Relaxed structures: Pt2GeSi

Films of Pt2GeSi were cut with (010) or (100) faces. Each has the bulk's composition, and bare surfaces. Indices refer to the conventional cell of the ordered crystal (Pmn21). The in-plane lattice was held at the bulk's, and all atoms relaxed.

The (010) surface of Pt2GeSi (Pmn21), 11.6 Å film, relaxed in PBE (VASP):
16
Lattice="6.0822 0 0 0 3.6547 0 0 0 23.8632" pbc="T T F"
Ge 2.449 1.827 6.55
Pt 1.047 0 7.658
Pt 4.773 1.827 7.735
Si 3.459 0 8.494
Si 0.582 1.827 9.349
Pt 2.008 0 10.422
Pt 4.309 1.827 10.499
Ge 5.701 0 11.478
Ge 2.66 1.827 12.386
Pt 1.268 0 13.365
Pt 5.049 1.827 13.441
Si 3.623 0 14.514
Si 0.418 1.827 15.369
Pt 1.732 0 16.129
Pt 4.088 1.827 16.205
Ge 5.491 0 17.313

The (100) surface of Pt2GeSi (Pmn21), 9.1 Å film, relaxed in PBE (VASP):
20
Lattice="5.8013 0 0 0 6.0822 0 0 0 20.3093" pbc="T T F"
Ge 3.275 5.641 6.3
Pt 1.367 1.211 6.724
Pt 4.324 1.829 6.718
Si 0.368 3.379 6.687
Si 5.437 0.489 8.301
Pt 4.403 4.311 8.274
Pt 1.401 4.871 8.319
Ge 2.594 2.561 8.366
Pt 1.41 1.184 10.155
Pt 4.467 1.881 10.155
Si 0.392 3.583 10.155
Ge 3.29 5.593 10.155
Ge 2.594 2.561 11.944
Si 5.437 0.489 12.008
Pt 4.403 4.311 12.035
Pt 1.401 4.871 11.99
Pt 1.367 1.211 13.585
Pt 4.324 1.829 13.591
Si 0.368 3.379 13.623
Ge 3.275 5.641 14.009
